Relaxed structures: HfTiSi4

A uniaxial stress strained HfTiSi4 along [100]. Positive strain is tensile. Indices refer to the conventional cell of the ordered crystal (Amm2). The atoms and the rest of the lattice relaxed, so that the only stress is the imposed one.

HfTiSi4 (Amm2), -1.2% uniaxial strain along [100], relaxed in PBEsol (VASP):
{"group": "Amm2", "cell": {"a": 3.556, "b": 3.598, "c": 13.925}, "sites": [["Hf", "2a", 0, 0, 0.1053], ["Si", "2a", 0, 0, 0.435], ["Si", "2a", 0, 0, 0.7556], ["Si", "2b", 0.5, 0, 0.2563], ["Si", "2b", 0.5, 0, 0.5499], ["Ti", "2b", 0.5, 0, 0.8978]]}

HfTiSi4 (Amm2), +1.2% uniaxial strain along [100], relaxed in PBEsol (VASP):
{"group": "Amm2", "cell": {"a": 3.642, "b": 3.57, "c": 13.846}, "sites": [["Hf", "2a", 0, 0, 0.105], ["Si", "2a", 0, 0, 0.4357], ["Si", "2a", 0, 0, 0.7562], ["Si", "2b", 0.5, 0, 0.2553], ["Si", "2b", 0.5, 0, 0.55], ["Ti", "2b", 0.5, 0, 0.8978]]}

HfTiSi4 (Amm2), +2.4% uniaxial strain along [100], relaxed in PBEsol (VASP):
{"group": "Amm2", "cell": {"a": 3.685, "b": 3.557, "c": 13.808}, "sites": [["Hf", "2a", 0, 0, 0.8952], ["Si", "2a", 0, 0, 0.2435], ["Si", "2a", 0, 0, 0.564], ["Si", "2b", 0.5, 0, 0.45], ["Si", "2b", 0.5, 0, 0.7452], ["Ti", "2b", 0.5, 0, 0.1022]]}

HfTiSi4 (Amm2), +2.4% uniaxial strain along [100], other dimensions held, relaxed in PBEsol (VASP):
{"group": "Amm2", "cell": {"a": 3.685, "b": 3.583, "c": 13.884}, "sites": [["Hf", "2a", 0, 0, 0.8951], ["Si", "2a", 0, 0, 0.2437], ["Si", "2a", 0, 0, 0.5638], ["Si", "2b", 0.5, 0, 0.45], ["Si", "2b", 0.5, 0, 0.745], ["Ti", "2b", 0.5, 0, 0.1024]]}
